Computed properties of Zn3TeS2 (Cmc21)

This crystal was built from ZnTe (P63mc) by replacing 66.7% of the Te by S in an ordered pattern.

Method
Structure relaxed by HSE06 in the program VASP. Also run on that structure: OFR2 (VASP). Relaxed separately: r2SCAN (VASP) and the machine-learned potential PET-OMAD-S.

Computing times, on virtual CPUs of a shared Intel Xeon server
Method | k-points | One run
HSE06 (VASP) | 3×3×3 | not given
r2SCAN (VASP) | 4×4×4 | not given
GLLB-SC (GPAW) | 4×4×4 | 3 min on 2 CPUs
OFR2 (VASP) | 4×4×4 | not given
DD-r2SCANH (VASP) | 2×2×2 | not given
PET-OMAD-S | n/a | under 1 s on 1 CPU
One run is the wall time to compute the 12-atom cell from scratch, at fixed geometry with those k-points, plus any analysis of its bands, orbitals and charges, which differs between methods. One run of DD-r2SCANH (VASP) leaves out the run for its permittivity. Semilocal runs correct the energies, forces and stresses of HSE06 (VASP) for a coarse k-mesh, and a single run's time leaves them out.

Spin-orbit coupling is left out of the properties listed below, though the crystal holds Te. The formation energy's elemental references include the S8 molecule. OFR2 is an orbital-free form of r2SCAN, made for metals, which takes the density's Laplacian in place of the kinetic energy density. OFR2 typically makes a semiconductor's gap 1.0 eV too narrow. The HSE06 k-mesh is coarse, which can put its gap about 0.05 eV off.

Structure
Orthorhombic, Cmc21 (No. 36), with a = 12.004 Å, b = 6.910 Å, c = 6.549 Å
Zn 8b (0.1806, 0.346, 0.481), 4a (0, 0.198, 0.022)
S 8b (0.1714, 0.339, 0.119)
Te 4a (0, 0.173, 0.621)

Stability
At 0 K, PET-OMAD-S finds no imaginary vibration at the zone centre. Its HSE06 energy of mixing from ZnTe and ZnS in the P63mc structure is +32 meV/atom.

Properties
Property | Method and value
Band gap (eV) | HSE06 gives 2.85, r2SCAN gives 2.39, OFR2 gives 1.87
Formation energy (eV/atom) | HSE06 gives −0.798, r2SCAN gives −0.808, PET-OMAD-S gives −0.655
Volume per atom (Å³) | HSE06 gives 22.63, r2SCAN gives 22.24, PET-OMAD-S gives 21.79
Bulk modulus (GPa) | PET-OMAD-S gives 65
Harmonic-mean electron mass (m_e) | r2SCAN gives 0.162
Harmonic-mean hole mass (m_e) | r2SCAN gives 0.39

In HSE06 the gap is direct in this ordered cell; the valence edge is mainly Te p and S p; the conduction edge is mainly Zn s and S s. The force field Stillinger-Weber disagrees on the bulk modulus, giving 86 GPa.